Relaxed structures: InAlN2

The amount of Si in strained InAlN2 was varied, by putting it in place of one N atom (next to 3 Al and 1 In) in cells of 36, 16 and 8 atoms. In each cell the atoms and the lattice normal to the strained plane relaxed.

Si substituting for N (next to 3 Al and 1 In) in InAlN2 (P3m1), under +1.6% of biaxial strain in the (0001) plane (on the ordered crystal's own axes), 5.56% Si, spin-polarized, relaxed in PBEsol (VASP):
{"group": "R3m", "cell": {"a": 10.08, "c": 16.519}, "sites": [["Al", "9b", 0.0744, 0.5372, 0.7142], ["Al", "9b", 0.1079, 0.554, 0.0567], ["Al", "9b", 0.1105, 0.2211, 0.7203], ["In", "3a", 0, 0, 0.2387], ["In", "3a", 0, 0, 0.5562], ["In", "3a", 0, 0, 0.8924], ["In", "18c", 0.0043, 0.3335, 0.2188], ["N", "3a", 0, 0, 0.4215], ["N", "3a", 0, 0, 0.7557], ["N", "9b", 0.1027, 0.5514, 0.6012], ["N", "9b", 0.1036, 0.5518, 0.9447], ["N", "9b", 0.1096, 0.5548, 0.2727], ["N", "18c", 0.0011, 0.3408, 0.087], ["Si", "3a", 0, 0, 0.0913]]}

Si substituting for N (next to 3 Al and 1 In) in InAlN2 (P3m1), under +1.6% of biaxial strain in the (0001) plane (on the ordered crystal's own axes), 12.5% Si, spin-polarized, relaxed in PBEsol (VASP):
16
Lattice="-1.6475 -2.9288 -5.6818 1.7127 2.8912 -5.6818 6.7203 0 -0.0396" pbc="T T T"
N 1.721 -1.027 -9.059
N 5.105 -1.008 -9.107
Al 3.374 -0.008 -8.529
Al 0.085 -0.229 -8.436
N 3.318 0.024 -6.675
N 0.127 -0.037 -6.589
In 5.06 -0.981 -6.013
In 6.781 1.905 -5.726
In 1.762 -0.947 -5.576
In 3.381 1.858 -5.576
Si 4.979 -0.934 -3.616
N 1.718 -0.958 -3.377
Al 0.208 0.06 -2.755
Al 3.173 0.108 -2.605
N 0.063 -0.073 -0.907
N 3.315 0.026 -0.718

Si substituting for N (next to 3 Al and 1 In) in InAlN2 (P3m1), under +1.6% of biaxial strain in the (0001) plane (on the ordered crystal's own axes), 25% Si, relaxed in PBEsol (VASP):
8
Lattice="3.3602 0 0 -1.6801 2.91 0 0 0 12.2105" pbc="T T T"
Si 0 1.94 2.194
Al 0 0 3.663
N 0 0 5.505
In 0 1.94 6.375
N 0 1.94 8.538
Al 0 0 9.09
N 0 0 10.948
In 0 1.94 11.81
